Trigonal HfSnNbSe6 from first principles

This crystal was modelled from HfZrNbS6 (P3m1; itself made from HfS2 by substitution) by replacing S by Se, then replacing Zr by Sn.

How was it computed?
Structure relaxed by rev-vdW-DF2 in the program VASP.

Computing times, on virtual CPUs of a shared server
Method | k-points | Work | Runs | Total CPU time
rev-vdW-DF2 (VASP) | 9×9×2 | 4 cells of 9 atoms, relaxed | 43 | 12 h
This crystal was computed as one of a series. A total includes any relaxation, mostly from another method's geometry, and further runs for band edges, spin states, other properties or references, whose cells and meshes can differ.

The density of states is a broadened average over interpolated bands, and can be 20% or more from the value at the Fermi level itself.

Where are the atoms?
data_HfSnNbSe6
_symmetry_space_group_name_H-M 'P3m1'
_symmetry_Int_Tables_number 156
_cell_length_a 3.695
_cell_length_b 3.695
_cell_length_c 18.456
_cell_angle_alpha 90
_cell_angle_beta 90
_cell_angle_gamma 120
loop_
_atom_site_label
_atom_site_fract_x
_atom_site_fract_y
_atom_site_fract_z
Se1 0.6667 0.3333 0.7598
Se2 0.3333 0.6667 0.9146
Se3 0.6667 0.3333 0.4167
Se4 0.3333 0.6667 0.5804
Se5 0.6667 0.3333 0.0853
Se6 0.3333 0.6667 0.2433
Sn1 0 0 0.67
Nb1 0 0 0.9999
Hf1 0 0 0.3301

What does the calculation predict?
Property | rev-vdW-DF2
Formation energy (eV/atom) | −0.806
Volume per atom (Å³) | 24.24
Density of states at E_F (states/eV per atom) | 0.31

It has no band gap in rev-vdW-DF2, and the states at the Fermi level are mainly Nb d and Se p.